Relaxed structures: Ga3AlP2As2

In Ga3AlP2As2, every As atom was replaced by Sb or Bi. Each began in the structure of Ga3AlP2As2, and the atoms and the lattice relaxed within its symmetry.

Ga3AlP2As2 (R3m), relaxed in SG4 (VASP):
{"group": "R3m", "cell": {"a": 3.919, "c": 38.418}, "sites": [["Al", "3a", 0, 0, 0.2525], ["As", "3a", 0, 0, 0.5635], ["As", "3a", 0, 0, 0.8111], ["Ga", "3a", 0, 0, 0.0001], ["Ga", "3a", 0, 0, 0.4999], ["Ga", "3a", 0, 0, 0.7475], ["P", "3a", 0, 0, 0.0614], ["P", "3a", 0, 0, 0.3139]]}

Ga3AlP2As2 (R3m), relaxed in r2SCAN+SOC (our DFT code):
{"group": "R3m", "cell": {"a": 3.934, "c": 38.546}, "sites": [["Al", "3a", 0, 0, 0.2522], ["As", "3a", 0, 0, 0.5635], ["As", "3a", 0, 0, 0.8113], ["Ga", "3a", 0, 0, 0.0002], ["Ga", "3a", 0, 0, 0.5], ["Ga", "3a", 0, 0, 0.7477], ["P", "3a", 0, 0, 0.0615], ["P", "3a", 0, 0, 0.3137]]}

Ga3AlP2As2 (R3m), relaxed in PBE0 (our DFT code):
{"group": "R3m", "cell": {"a": 3.938, "c": 38.6}, "sites": [["Al", "3a", 0, 0, 0.2523], ["As", "3a", 0, 0, 0.5636], ["As", "3a", 0, 0, 0.8113], ["Ga", "3a", 0, 0, 0.0001], ["Ga", "3a", 0, 0, 0.5], ["Ga", "3a", 0, 0, 0.7477], ["P", "3a", 0, 0, 0.0614], ["P", "3a", 0, 0, 0.3136]]}

Ga3AlP2As2 (R3m), relaxed in HSE06 (our DFT code):
{"group": "R3m", "cell": {"a": 3.942, "c": 38.624}, "sites": [["Al", "3a", 0, 0, 0.2523], ["As", "3a", 0, 0, 0.5636], ["As", "3a", 0, 0, 0.8113], ["Ga", "3a", 0, 0, 0.0001], ["Ga", "3a", 0, 0, 0.5], ["Ga", "3a", 0, 0, 0.7477], ["P", "3a", 0, 0, 0.0614], ["P", "3a", 0, 0, 0.3136]]}

Ga3AlP2Sb2 (R3m), relaxed in SG4 (VASP):
{"group": "R3m", "cell": {"a": 4.084, "c": 40.169}, "sites": [["Al", "3a", 0, 0, 0.742], ["Ga", "3a", 0, 0, 0.2574], ["Ga", "3a", 0, 0, 0.4999], ["Ga", "3a", 0, 0, 0.9997], ["P", "3a", 0, 0, 0.6834], ["P", "3a", 0, 0, 0.941], ["Sb", "3a", 0, 0, 0.1916], ["Sb", "3a", 0, 0, 0.4349]]}

Ga3AlP2Sb2 (R3m), relaxed in PBE0 (our DFT code):
{"group": "R3m", "cell": {"a": 4.105, "c": 40.328}, "sites": [["Al", "3a", 0, 0, 0.2572], ["Ga", "3a", 0, 0, 0.0002], ["Ga", "3a", 0, 0, 0.5001], ["Ga", "3a", 0, 0, 0.7434], ["P", "3a", 0, 0, 0.059], ["P", "3a", 0, 0, 0.3159], ["Sb", "3a", 0, 0, 0.5652], ["Sb", "3a", 0, 0, 0.8089]]}

Ga3AlP2Sb2 (R3m), relaxed in HSE06 (our DFT code):
{"group": "R3m", "cell": {"a": 4.111, "c": 40.36}, "sites": [["Al", "3a", 0, 0, 0.2573], ["Ga", "3a", 0, 0, 0.0002], ["Ga", "3a", 0, 0, 0.5002], ["Ga", "3a", 0, 0, 0.7432], ["P", "3a", 0, 0, 0.059], ["P", "3a", 0, 0, 0.316], ["Sb", "3a", 0, 0, 0.5653], ["Sb", "3a", 0, 0, 0.8089]]}

Ga3AlP2Bi2 (R3m), relaxed in PBEsol (our DFT code):
{"group": "R3m", "cell": {"a": 4.158, "c": 41.112}, "sites": [["Al", "3a", 0, 0, 0.7396], ["Bi", "3a", 0, 0, 0.1931], ["Bi", "3a", 0, 0, 0.4341], ["Ga", "3a", 0, 0, 0.26], ["Ga", "3a", 0, 0, 0.4995], ["Ga", "3a", 0, 0, 0.9995], ["P", "3a", 0, 0, 0.6824], ["P", "3a", 0, 0, 0.9418]]}

Ga3AlP2Bi2 (R3m), relaxed in SG4 (VASP):
{"group": "R3m", "cell": {"a": 4.145, "c": 41.029}, "sites": [["Al", "3a", 0, 0, 0.7393], ["Bi", "3a", 0, 0, 0.1934], ["Bi", "3a", 0, 0, 0.434], ["Ga", "3a", 0, 0, 0.2604], ["Ga", "3a", 0, 0, 0.4995], ["Ga", "3a", 0, 0, 0.9995], ["P", "3a", 0, 0, 0.6821], ["P", "3a", 0, 0, 0.9418]]}

Ga3AlP2Bi2 (R3m), relaxed in r2SCAN+SOC (our DFT code):
{"group": "R3m", "cell": {"a": 4.174, "c": 41.233}, "sites": [["Al", "3a", 0, 0, 0.2601], ["Bi", "3a", 0, 0, 0.5661], ["Bi", "3a", 0, 0, 0.8072], ["Ga", "3a", 0, 0, 0.0005], ["Ga", "3a", 0, 0, 0.5005], ["Ga", "3a", 0, 0, 0.7403], ["P", "3a", 0, 0, 0.0581], ["P", "3a", 0, 0, 0.3172]]}

Ga3AlP2Bi2 (R3m), relaxed in HSE06 (our DFT code):
{"group": "R3m", "cell": {"a": 4.175, "c": 41.144}, "sites": [["Al", "3a", 0, 0, 0.2594], ["Bi", "3a", 0, 0, 0.5661], ["Bi", "3a", 0, 0, 0.8077], ["Ga", "3a", 0, 0, 0.0002], ["Ga", "3a", 0, 0, 0.5005], ["Ga", "3a", 0, 0, 0.7411], ["P", "3a", 0, 0, 0.058], ["P", "3a", 0, 0, 0.3168]]}

Ga3AlP2Bi2 (R3m), relaxed in LDA (CP2K):
{"group": "R3m", "cell": {"a": 4.124, "c": 40.617}, "sites": [["Al", "3a", 0, 0, 0.2596], ["Bi", "3a", 0, 0, 0.5661], ["Bi", "3a", 0, 0, 0.8074], ["Ga", "3a", 0, 0, 0.0004], ["Ga", "3a", 0, 0, 0.5005], ["Ga", "3a", 0, 0, 0.7405], ["P", "3a", 0, 0, 0.0583], ["P", "3a", 0, 0, 0.3172]]}

Ga3AlP2Sb2 (R3m), held on the lattice of Ga3AlP2As2, relaxed in r2SCAN (our DFT code):
{"group": "R3m", "cell": {"a": 3.934, "c": 38.544}, "sites": [["Al", "3a", 0, 0, 0.258], ["Ga", "3a", 0, 0, 0.0001], ["Ga", "3a", 0, 0, 0.5001], ["Ga", "3a", 0, 0, 0.7425], ["P", "3a", 0, 0, 0.0594], ["P", "3a", 0, 0, 0.317], ["Sb", "3a", 0, 0, 0.5649], ["Sb", "3a", 0, 0, 0.8081]]}

Ga3AlP2Sb2 (R3m), held on the lattice of Ga3AlP2As2, relaxed in PBEsol (our DFT code):
{"group": "R3m", "cell": {"a": 3.927, "c": 38.483}, "sites": [["Al", "3a", 0, 0, 0.2583], ["Ga", "3a", 0, 0, 0.0001], ["Ga", "3a", 0, 0, 0.5], ["Ga", "3a", 0, 0, 0.7421], ["P", "3a", 0, 0, 0.0595], ["P", "3a", 0, 0, 0.3175], ["Sb", "3a", 0, 0, 0.5648], ["Sb", "3a", 0, 0, 0.8077]]}

Ga3AlP2Sb2 (R3m), held on the lattice of Ga3AlP2As2, relaxed in SG4 (VASP):
{"group": "R3m", "cell": {"a": 3.919, "c": 38.41}, "sites": [["Al", "3a", 0, 0, 0.2589], ["Ga", "3a", 0, 0, 0], ["Ga", "3a", 0, 0, 0.5], ["Ga", "3a", 0, 0, 0.7415], ["P", "3a", 0, 0, 0.0594], ["P", "3a", 0, 0, 0.3179], ["Sb", "3a", 0, 0, 0.5648], ["Sb", "3a", 0, 0, 0.8073]]}

Ga3AlP2Sb2 (R3m), held on the lattice of Ga3AlP2As2, relaxed in r2SCAN+SOC (our DFT code):
{"group": "R3m", "cell": {"a": 3.934, "c": 38.542}, "sites": [["Al", "3a", 0, 0, 0.742], ["Ga", "3a", 0, 0, 0.2576], ["Ga", "3a", 0, 0, 0.4999], ["Ga", "3a", 0, 0, 0.9999], ["P", "3a", 0, 0, 0.6829], ["P", "3a", 0, 0, 0.9406], ["Sb", "3a", 0, 0, 0.192], ["Sb", "3a", 0, 0, 0.4351]]}

Ga3AlP2Sb2 (R3m), held on the lattice of Ga3AlP2As2, relaxed in HSE06 (our DFT code):
{"group": "R3m", "cell": {"a": 3.942, "c": 38.621}, "sites": [["Al", "3a", 0, 0, 0.7421], ["Ga", "3a", 0, 0, 0.2575], ["Ga", "3a", 0, 0, 0.4999], ["Ga", "3a", 0, 0, 0], ["P", "3a", 0, 0, 0.6831], ["P", "3a", 0, 0, 0.9406], ["Sb", "3a", 0, 0, 0.1919], ["Sb", "3a", 0, 0, 0.435]]}

Ga3AlP2Sb2 (R3m), held on the lattice of Ga3AlP2As2, relaxed in LDA (CP2K):
{"group": "R3m", "cell": {"a": 3.9, "c": 38.215}, "sites": [["Al", "3a", 0, 0, 0.742], ["Ga", "3a", 0, 0, 0.2578], ["Ga", "3a", 0, 0, 0.4999], ["Ga", "3a", 0, 0, 0], ["P", "3a", 0, 0, 0.6829], ["P", "3a", 0, 0, 0.9406], ["Sb", "3a", 0, 0, 0.1921], ["Sb", "3a", 0, 0, 0.4349]]}
